Trigonal Re2Se3Te from first principles

This crystal was built from Mo2Se3Te (P-3m1; itself made from MoSe2 by substitution) by replacing Mo by Re.

How was it computed?
Structure relaxed by PBE+D3(BJ) in our DFT code. Relaxed separately: optB86b-vdW (VASP).

Computing times, on virtual CPUs of a shared Intel Xeon (Granite Rapids) server
Method | k-points | One run
PBE+D3(BJ) (our DFT code) | 11×11×1 | 71 s on 1 CPU
optB86b-vdW (VASP) | 11×11×1 | not given
rSCAN (GPAW) | 11×11×1 | not given
One run is the wall time to compute the 12-atom cell from scratch, at fixed geometry with those k-points, plus any analysis of its bands, orbitals and charges, which differs between methods.

A machine-learned potential finds that this structure, once disturbed, distorts and gains at least 74 meV per atom. The density of states is a broadened average over interpolated bands, and can be 20% or more from the value at the Fermi level itself.

Where are the atoms?
The crystal is trigonal, P-3m1 (No. 164), with a = 3.270 Å, c = 26.033 Å. Its sites are Se 2d (1/3, 2/3, 0.4420), 2d (2/3, 1/3, 0.1843), 2d (2/3, 1/3, 0.0553); Re 2d (2/3, 1/3, 0.3797), 2d (1/3, 2/3, 0.1200); Te 2d (1/3, 2/3, 0.3019).

What is known of its stability?
At 0 K, PBE+D3(BJ) finds no imaginary vibration at the zone centre.

What does the calculation predict?
Property | Method and value
Formation energy (eV/atom) | PBE+D3(BJ) gives −0.014, optB86b-vdW gives 0.001
Volume per atom (Å³) | PBE+D3(BJ) gives 20.10, optB86b-vdW gives 21.23
Bulk modulus (GPa) | PBE+D3(BJ) gives 42
Density of states within 0.4 eV of E_F (states/eV per atom) | PBE+D3(BJ) gives 0.74, optB86b-vdW gives 0.83
Shear modulus (GPa) | PBE+D3(BJ) gives 30
Highest phonon at Γ (cm⁻¹) | PBE+D3(BJ) gives 241

It has no band gap in PBE+D3(BJ), and the states at the Fermi level are mainly Re d.